Relaxed structures: Cu2ZnSiS2Se2

In Cu2ZnSiS2Se2 at 8 GPa, every S atom was replaced by O or Te. Each began in the structure of Cu2ZnSiS2Se2, and the atoms and the lattice relaxed at 8 GPa within its symmetry.

Cu2ZnSiS2Se2 (Fmm2), at 8 GPa, relaxed in r2SCAN (VASP):
{"group": "Fmm2", "cell": {"a": 7.316, "b": 7.466, "c": 10.487}, "sites": [["Cu", "8b", 0.25, 0.25, 0.0012], ["S", "8d", 0.2337, 0, 0.6121], ["Se", "8c", 0, 0.2395, 0.8619], ["Si", "4a", 0, 0, 0.7328], ["Zn", "4a", 0, 0, 0.2298]]}

Cu2ZnSiS2Se2 (Fmm2), at 8 GPa, relaxed in optPBE-vdW (VASP):
{"group": "Fmm2", "cell": {"a": 7.392, "b": 7.56, "c": 10.625}, "sites": [["Cu", "8b", 0.25, 0.25, 0.0015], ["S", "8d", 0.2331, 0, 0.612], ["Se", "8c", 0, 0.2393, 0.8617], ["Si", "4a", 0, 0, 0.7327], ["Zn", "4a", 0, 0, 0.2299]]}

Cu2ZnSiS2Se2 (Fmm2), at 8 GPa, relaxed in LDA (SIESTA):
{"group": "Fmm2", "cell": {"a": 7.244, "b": 7.452, "c": 10.42}, "sites": [["Cu", "8b", 0.25, 0.25, 0.004], ["S", "8d", 0.2353, 0, 0.6097], ["Se", "8c", 0, 0.2418, 0.8626], ["Si", "4a", 0, 0, 0.7329], ["Zn", "4a", 0, 0, 0.2275]]}

Cu2ZnSiO2Se2 (Fmm2), at 8 GPa, relaxed in r2SCAN (VASP):
{"group": "Fmm2", "cell": {"a": 6.985, "b": 7.191, "c": 9.195}, "sites": [["Cu", "8b", 0.25, 0.25, 0.0253], ["O", "8d", 0.2009, 0, 0.6249], ["Se", "8c", 0, 0.2487, 0.3578], ["Si", "4a", 0, 0, 0.7163], ["Zn", "4a", 0, 0, 0.1806]]}

Cu2ZnSiO2Se2 (Fmm2), at 8 GPa, relaxed in PBEsol (VASP):
{"group": "Fmm2", "cell": {"a": 7.062, "b": 7.13, "c": 8.992}, "sites": [["Cu", "8b", 0.25, 0.25, 0.0269], ["O", "8d", 0.1997, 0, 0.6261], ["Se", "8c", 0, 0.2417, 0.3604], ["Si", "4a", 0, 0, 0.7199], ["Zn", "4a", 0, 0, 0.1665]]}

Cu2ZnSiO2Se2 (Fmm2), at 8 GPa, relaxed in optPBE-vdW (VASP):
{"group": "Fmm2", "cell": {"a": 7.152, "b": 7.238, "c": 9.262}, "sites": [["Cu", "8b", 0.25, 0.25, 0.0254], ["O", "8d", 0.1969, 0, 0.6259], ["Se", "8c", 0, 0.2455, 0.359], ["Si", "4a", 0, 0, 0.7183], ["Zn", "4a", 0, 0, 0.1739]]}

Cu2ZnSiTe2Se2 (Fmm2), at 8 GPa, relaxed in r2SCAN (VASP):
{"group": "Fmm2", "cell": {"a": 7.811, "b": 7.967, "c": 11.076}, "sites": [["Cu", "8b", 0.25, 0.25, 0.0235], ["Se", "8d", 0.2369, 0, 0.1314], ["Si", "4a", 0, 0, 0.2529], ["Te", "8c", 0, 0.2448, 0.3876], ["Zn", "4a", 0, 0, 0.7491]]}

Cu2ZnSiTe2Se2 (Fmm2), at 8 GPa, relaxed in PBEsol (VASP):
{"group": "Fmm2", "cell": {"a": 7.771, "b": 7.938, "c": 10.996}, "sites": [["Cu", "8b", 0.25, 0.25, 0.0241], ["Se", "8d", 0.2384, 0, 0.1301], ["Si", "4a", 0, 0, 0.253], ["Te", "8c", 0, 0.246, 0.3884], ["Zn", "4a", 0, 0, 0.7489]]}

Cu2ZnSiTe2Se2 (Fmm2), at 8 GPa, relaxed in optPBE-vdW (VASP):
{"group": "Fmm2", "cell": {"a": 7.899, "b": 8.071, "c": 11.203}, "sites": [["Cu", "8b", 0.25, 0.25, 0.0236], ["Se", "8d", 0.237, 0, 0.131], ["Si", "4a", 0, 0, 0.253], ["Te", "8c", 0, 0.2445, 0.3876], ["Zn", "4a", 0, 0, 0.7497]]}

Cu2ZnSiTe2Se2 (Fmm2), at 8 GPa, relaxed in LDA (SIESTA):
{"group": "Fmm2", "cell": {"a": 7.776, "b": 7.949, "c": 10.996}, "sites": [["Cu", "8b", 0.25, 0.25, 0.0239], ["Se", "8d", 0.2378, 0, 0.1301], ["Si", "4a", 0, 0, 0.2545], ["Te", "8c", 0, 0.2466, 0.3883], ["Zn", "4a", 0, 0, 0.7479]]}
